Relaxed structures: NiAuPd3Al

In NiAuPd3Al, every Au atom was replaced by Co, Ag or Sn. Each began in the structure of NiAuPd3Al, and the atoms and the lattice relaxed within its symmetry.

NiAuPd3Al (P-6m2), unstable to distortion according to a learned potential, relaxed in PBEsol (VASP):
{"group": "P-6m2", "cell": {"a": 4.37, "c": 5.23}, "sites": [["Al", "1c", "1/3", "2/3", 0], ["Au", "1f", "2/3", "1/3", 0.5], ["Ni", "1e", "2/3", "1/3", 0], ["Pd", "1d", "1/3", "2/3", 0.5], ["Pd", "2g", 0, 0, 0.2453]]}

NiAuPd3Al (P-6m2), unstable to distortion according to a learned potential, relaxed in r2SCAN (GPAW):
{"group": "P-6m2", "cell": {"a": 4.413, "c": 5.281}, "sites": [["Al", "1c", "1/3", "2/3", 0], ["Au", "1f", "2/3", "1/3", 0.5], ["Ni", "1e", "2/3", "1/3", 0], ["Pd", "1d", "1/3", "2/3", 0.5], ["Pd", "2g", 0, 0, 0.2443]]}

NiCoPd3Al (P-6m2), spin-polarized, unstable to distortion according to a learned potential, relaxed in r2SCAN (GPAW):
{"group": "P-6m2", "cell": {"a": 4.227, "c": 5.29}, "sites": [["Al", "1c", "1/3", "2/3", 0], ["Co", "1f", "2/3", "1/3", 0.5], ["Ni", "1e", "2/3", "1/3", 0], ["Pd", "1d", "1/3", "2/3", 0.5], ["Pd", "2g", 0, 0, 0.2466]]}

NiAgPd3Al (P-6m2), unstable to distortion according to a learned potential, relaxed in r2SCAN (GPAW):
{"group": "P-6m2", "cell": {"a": 4.377, "c": 5.288}, "sites": [["Ag", "1f", "2/3", "1/3", 0.5], ["Al", "1c", "1/3", "2/3", 0], ["Ni", "1e", "2/3", "1/3", 0], ["Pd", "1d", "1/3", "2/3", 0.5], ["Pd", "2g", 0, 0, 0.2441]]}

NiSnPd3Al (P-6m2), unstable to distortion according to a learned potential, relaxed in r2SCAN (GPAW):
{"group": "P-6m2", "cell": {"a": 4.365, "c": 5.475}, "sites": [["Al", "1c", "1/3", "2/3", 0], ["Ni", "1e", "2/3", "1/3", 0], ["Pd", "1d", "1/3", "2/3", 0.5], ["Pd", "2g", 0, 0, 0.24], ["Sn", "1f", "2/3", "1/3", 0.5]]}

NiCoPd3Al (P-6m2), held on the lattice of NiAuPd3Al, spin-polarized, relaxed in PBEsol (VASP):
{"group": "P-6m2", "cell": {"a": 4.37, "c": 5.23}, "sites": [["Al", "1c", "1/3", "2/3", 0], ["Co", "1f", "2/3", "1/3", 0.5], ["Ni", "1e", "2/3", "1/3", 0], ["Pd", "1d", "1/3", "2/3", 0.5], ["Pd", "2g", 0, 0, 0.2492]]}

NiCoPd3Al (P-6m2), held on the lattice of NiAuPd3Al, spin-polarized, relaxed in r2SCAN (GPAW):
{"group": "P-6m2", "cell": {"a": 4.413, "c": 5.281}, "sites": [["Al", "1c", "1/3", "2/3", 0], ["Co", "1f", "2/3", "1/3", 0.5], ["Ni", "1e", "2/3", "1/3", 0], ["Pd", "1d", "1/3", "2/3", 0.5], ["Pd", "2g", 0, 0, 0.2479]]}
